Crystal record: CsKInBi (R3m)

This crystal was derived from CsNaTlBi (R3m) by replacing Tl by In, then replacing Na by K.

How was it computed?
Structure relaxed by PBEsol in the program VASP. Relaxed separately: the hybrid HSE06 (VASP), the machine-learned potential PET-OMAD-S and r2SCAN (GPAW).

Computing times, on virtual CPUs of a shared Intel Xeon server
Method | k-points | One run
PBEsol (VASP) | 6×6×6 | not given
r2SCAN (GPAW) | 6×6×6 | 3.6 min on 8 CPUs
HLE17 (VASP) | 6×6×6 | not given
HSE06 (VASP) | 3×3×3 | not given
HSE12 (VASP) | 3×3×3 | not given
RPA@r2SCAN (VASP) | n/a | not given
PET-OMAD-S | n/a | under 1 s on 1 CPU
One run is the wall time to compute the 4-atom cell from scratch, at fixed geometry with those k-points, plus any analysis of its bands, orbitals and charges, which differs between methods. Semilocal runs correct the energies, forces and stresses of HSE06 (VASP) and HSE12 (VASP) for a coarse k-mesh, and a single run's time leaves them out. The RPA's time for a cell covers about twenty starts of its program, on the primitive cell and several k-meshes, which count as one run.

An atom moved by 0.9 Å as the cell relaxed, so its bonds may not be those that it was built with. Spin-orbit coupling is left out of the properties listed below, though the crystal holds Bi. The HSE06 k-mesh is coarse, which can put its gap about 0.05 eV off.

What does the calculation predict?
Property | PBEsol | HSE06 | PET-OMAD-S | r2SCAN
Band gap (eV) | 0.39 | 0.60 | n/a | 0.55
Formation energy (eV/atom) | −0.189 | −0.227 | −0.198 | −0.312
Volume per atom (Å³) | 42.48 | 45.30 | 42.38 | 44.06
Bulk modulus (GPa) | 10 | n/a | 9 | 10
Harmonic-mean electron mass (m_e) | 0.436 | 0.419 | n/a | 0.439
Harmonic-mean hole mass (m_e) | 0.63 | 0.58 | n/a | 0.65
Shear modulus (GPa) | 5 | n/a | 4 | 5
Debye temperature from elasticity (K) | 96 | n/a | 90 | 97

In PBEsol the gap is indirect; the valence edge is mainly Bi p. LDA in the program GPAW disagrees on the volume per atom, giving 39.17 Å³.

What is known of its stability?
At 0 K, PBEsol finds no imaginary vibration at the zone centre. The RPA's numerical error is about 5 meV per atom in a crystal with a clear gap and 15 in one without, or at times three times that, so it doesn't resolve smaller differences. In RPA@r2SCAN (VASP), at the PBEsol geometry and so with some strain energy, this crystal's formation energy from the elements is −0.243 eV/atom.

Where are the atoms?
The crystal is trigonal (R3m). Its primitive cell in JSON:
{"lattice_angstrom": [[-5.2754, 0.0, 0.0], [2.6377, -4.5686, 0.0], [2.6377, 1.5229, 7.0496]], "species": ["K", "Cs", "In", "Bi"], "fractional": [[0.13, 0.565, 0.695], [0.9997, 0.9998, 0.9995], [0.5555, 0.7777, 0.3332], [0.3456, 0.1728, 0.5184]]}